Crystal record: AgZnCl3 (Cmc21)

This crystal was built from LiZnCl3 (Cmc21) by replacing Li by Ag.

We optimised the atoms and lattice with plane-wave rVV10 in our DFT code, keeping the symmetry. For comparison we relaxed it with the hybrid HSE06+D3(BJ) (our DFT code) and the machine-learned potential PET-MAD-S 1.6+D3(BJ).

Computing times, on virtual CPUs of a shared AMD EPYC server
Method | k-points | One run
rVV10 (our DFT code) | 7×4×7 | 85 s on 1 CPU
r2SCAN+D3(BJ) (our DFT code) | 7×4×7 | 70 s on 1 CPU
RS-DDH (our DFT code) | 4×2×4 | 61 s on 2 CPUs
HSE06+D3(BJ) (our DFT code) | 4×3×4 | 73 s on 2 CPUs
HSE06+D3(BJ) (VASP) | 4×3×4 | not given
PET-MAD-S 1.6+D3(BJ) | n/a | under 1 s on 1 CPU
One run is the wall time to compute the 10-atom cell from scratch, at fixed geometry with those k-points, plus any analysis of its bands, orbitals and charges, which differs between methods. One run of RS-DDH (our DFT code) leaves out the run for its permittivity. Semilocal runs correct the energies, forces and stresses of HSE06+D3(BJ) (our DFT code) and HSE06+D3(BJ) (VASP) for a coarse k-mesh, and a single run's time leaves them out.

HSE06+D3(BJ) (our DFT code): In tests on layered crystals, this functional made a layer's own lattice about 1% too small, and put the layers about 3% too close. The HSE06+D3(BJ) k-mesh is coarse, which can put its gap about 0.05 eV off. The geometry comes from the rVV10 functional, which tends to make lattice constants too large, by up to about 3%.

Property | Method and value
Band gap (eV) | rVV10 gives 2.02, HSE06+D3(BJ) gives 3.91
Formation energy (eV/atom) | rVV10 gives −1.012, HSE06+D3(BJ) gives −1.033, PET-MAD-S 1.6+D3(BJ) gives −1.098
Volume per atom (Å³) | rVV10 gives 24.42, HSE06+D3(BJ) gives 23.69, PET-MAD-S 1.6+D3(BJ) gives 23.79
Harmonic-mean electron mass (m_e) | rVV10 gives 0.334, HSE06+D3(BJ) gives 0.364

In rVV10 the gap is nearly direct; the valence edge is mainly Cl p and Ag d. Local-orbital LDA in the program SIESTA disagrees on the volume per atom, giving 20.97 Å³. VdW-DF2 in the program VASP disagrees on the volume per atom, giving 26.54 Å³.

At 0 K, rVV10 finds almost no stiffness against one strain, though vdW-DF2 in the program VASP finds no imaginary vibration at the zone centre.

{"space_group": "Cmc21 (No. 36)", "abc_angstrom": [3.798, 20.207, 6.364], "angles": [90, 90, 90], "sites": [["Ag", "4a", 0, 0.1769, 0.0028], ["Cl", "4a", 0, 0.0508, 0.3281], ["Cl", "4a", 0, 0.7064, 0.3092], ["Cl", "4a", 0, 0.3978, 0.3205], ["Zn", "4a", 0, 0.6019, 0.4661]]}